PtPd3Ni4 (Cm)

The starting structure is that of Pd (Fm-3m), with 1/2 of the Pd replaced by Ni and 1/8 of the Pd replaced by Pt in one ordered arrangement.

How was it computed?
Structure relaxed by PBEsol in our DFT code. Also run on that structure: r2SCAN (VASP).

Computing times, on virtual CPUs of a shared Intel Xeon server
Method | k-points | One run
PBEsol (our DFT code) | 13×13×13 | 3.9 min on 16 CPUs
r2SCAN (VASP) | 13×13×13 | not given
One run is the wall time to compute the 8-atom cell from scratch, at fixed geometry with those k-points, plus any analysis of its bands, orbitals and charges, which differs between methods.

The density of states is a broadened average over interpolated bands, and can be 20% or more from the value at the Fermi level itself. The spins were started parallel.

Where are the atoms?
The crystal is monoclinic (Cm). Its primitive cell in POSCAR format:
PtPd3Ni4
1.0
0 -2.6665 0
-5.5748 1.3332 0.0299
-0.2578 1.3332 -6.8534
Ni Pd Pt
4 3 1
Direct
0.9949 0.0041 0.9856
0.2544 0.7577 0.7511
0.4991 0.4909 0.5073
0.8752 0.1216 0.6287
0.7504 0.2473 0.2534
0.1297 0.864 0.3953
0.3803 0.6429 0.1176
0.6162 0.3714 0.8609

What does the calculation predict?
Formation energy (eV/atom): PBEsol gives 0.021
Spin moment per atom (μB): PBEsol gives 0.53, r2SCAN gives 0.58
Volume per atom (Å³): PBEsol gives 12.74
Density of states within 0.4 eV of E_F (states/eV per atom): PBEsol gives 1.45, r2SCAN gives 0.83

It has no band gap in PBEsol, and the states at the Fermi level are mainly Ni d and Pd d.

What is known of its stability?
In PBEsol it is unstable against its elements.